Orthorhombic BeHgCuTe3 from first principles

BeHgCuTe3 was derived from BeHgZnS3 (Imm2; itself made from ZnS by substitution) by replacing Zn by Cu, then replacing S by Te.

Method
Structure relaxed by r2SCAN in the program VASP. Also run on that structure: the hybrid HSE06 (VASP). Relaxed separately: PBEsol (VASP) and the machine-learned potential PET-OMat-S.

Computing times, on virtual CPUs of a shared Intel Xeon server
Method | k-points | One run
r2SCAN (VASP) | 9×9×9 | 4 min on 6 CPUs
PBEsol (VASP) | 9×9×9 | 6.5 min on 1 CPU
HSE06 (VASP) | 8×8×8 | 30 min on 16 CPUs
PET-OMat-S | n/a | under 1 s on 1 CPU
One run is the wall time to compute the 6-atom cell from scratch, at fixed geometry with those k-points, plus any analysis of its bands, orbitals and charges, which differs between methods. HSE06 (VASP) takes its exact exchange from every second k-point along each axis.

HSE06 tends to make a metal's bands too wide and its moments too large, so a GGA is often nearer to measurement. The density of states is a broadened average over interpolated bands, and can be 20% or more from the value at the Fermi level itself.

Properties
Method | Formation energy (eV/atom) | Volume per atom (Å³) | Bulk modulus (GPa) | Density of states at E_F (states/eV per atom)
r2SCAN | −0.197 | 27.15 | n/a | 0.37
HSE06 | n/a | n/a | n/a | 0.26
PBEsol | −0.121 | 26.40 | n/a | 0.37
PET-OMat-S | −0.152 | 27.60 | 46 | n/a

It has no band gap in r2SCAN. It has none in HSE06 either.

Stability
At 0 K, PET-OMat-S finds no imaginary vibration in a supercell of 24 atoms.

Structure
The crystal is orthorhombic, Imm2 (No. 44), with a = 4.126 Å, b = 4.176 Å, c = 18.906 Å. Its sites are Be 2a (0, 0, 0.9928); Te 2b (0, 1/2, 0.2652), 2b (1/2, 0, 0.4215), 2b (1/2, 0, 0.0641); Cu 2a (0, 0, 0.3418); Hg 2a (0, 0, 0.6646).